RhCoCdAl (F-43m)

RhCoCdAl was built from RhCoZnAl (F-43m) by replacing Zn by Cd.

VASP relaxed the cell in PBEsol, with PBE PAW potentials (Al, Co, Rh_pv, Cd), a 450 eV cutoff, Gaussian smearing of 0.1 eV. A copy was also relaxed with the machine-learned potential MACE-MPA-0, r2SCAN (VASP) and LDA (GPAW).

Computing times, on virtual CPUs of a shared AMD EPYC server
Method | k-points | One run
PBEsol (VASP) | 12×12×12 | not given
LDA (GPAW) | 12×12×12 | 81 s on 2 CPUs
r2SCAN (VASP) | 12×12×12 | not given
MACE-MPA-0 | n/a | under 1 s on 1 CPU
One run is the wall time to compute the 4-atom cell from scratch, at fixed geometry with those k-points, plus any analysis of its bands, orbitals and charges, which differs between methods.

The properties listed below are for a state with no moment on Co. The density of states is a broadened average over interpolated bands, and can be 20% or more from the value at the Fermi level itself.

Formation energy (eV/atom): PBEsol gives −0.239, MACE-MPA-0 gives −0.249
Volume per atom (Å³): PBEsol gives 13.87, MACE-MPA-0 gives 14.56, r2SCAN gives 14.05, LDA gives 13.46
Bulk modulus (GPa): PBEsol gives 178, MACE-MPA-0 gives 154, r2SCAN gives 176
Density of states at E_F (states/eV per atom): PBEsol gives 0.57, r2SCAN gives 0.46, LDA gives 0.55
Shear modulus (GPa): PBEsol gives 63, MACE-MPA-0 gives 59, r2SCAN gives 67
Debye temperature from elasticity (K): PBEsol gives 368, MACE-MPA-0 gives 357, r2SCAN gives 380
Highest phonon at Γ (cm⁻¹): PBEsol gives 266, MACE-MPA-0 gives 247, r2SCAN gives 266

It has no band gap in PBEsol, and the states at the Fermi level are mainly Co d and Rh d. RPA@r2SCAN in the program VASP has no result, as it didn't converge within the allowed steps.

At 0 K, PBEsol finds no imaginary vibration at the zone centre.

The crystal is cubic (F-43m). Its primitive cell in POSCAR format:
RhCoCdAl
1.0
0 3.0271 3.0271
3.0271 0 3.0271
3.0271 3.0271 0
Al Co Cd Rh
1 1 1 1
Direct
0.25 0.25 0.25
0 0 0
0.75 0.75 0.75
0.5 0.5 0.5